Relaxed structures: Cd4HfSnO8

In Cd4HfSnO8, every Cd atom was replaced by Mg, Cu or Zn. Each began in the structure of Cd4HfSnO8, and the atoms and the lattice relaxed within its symmetry.

Cu4HfSnO8 (P2/m), held on the lattice of Cd4HfSnO8, spin-polarized, relaxed in PBE (VASP):
{"group": "P2/m", "cell": {"a": 5.611, "b": 3.239, "c": 10.294, "beta": 91.19}, "sites": [["Cu", "2n", 0.1437, 0.5, 0.7046], ["Cu", "2n", 0.3529, 0.5, 0.2073], ["Hf", "1g", 0.5, 0, 0.5], ["O", "2m", 0.2018, 0, 0.6216], ["O", "2m", 0.3098, 0, 0.1199], ["O", "2n", 0.1292, 0.5, 0.8897], ["O", "2n", 0.3633, 0.5, 0.393], ["Sn", "1a", 0, 0, 0]]}
